Relaxed structures: MnB2

Biaxial strain was applied to MnB2 in the (0001) plane. Positive strain is tensile. The atoms and the rest of the lattice relaxed, so that the only stress is the imposed one.

MnB2 (P6/mmm), +0.75% biaxial strain in the (0001) plane, spin-polarized, relaxed in PBEsol (GPAW):
{"group": "P6/mmm", "cell": {"a": 3.012, "c": 2.876}, "sites": [["B", "2d", "1/3", "2/3", 0.5], ["Mn", "1a", 0, 0, 0]]}

MnB2 (P6/mmm), +2.25% biaxial strain in the (0001) plane, spin-polarized, relaxed in PBEsol (GPAW):
{"group": "P6/mmm", "cell": {"a": 3.057, "c": 2.844}, "sites": [["B", "2d", "1/3", "2/3", 0.5], ["Mn", "1a", 0, 0, 0]]}

MnB2 (P6/mmm), +2.25% biaxial strain in the (0001) plane, other dimensions held, spin-polarized, relaxed in PBEsol (GPAW):
{"group": "P6/mmm", "cell": {"a": 3.057, "c": 2.893}, "sites": [["B", "2d", "1/3", "2/3", 0.5], ["Mn", "1a", 0, 0, 0]]}
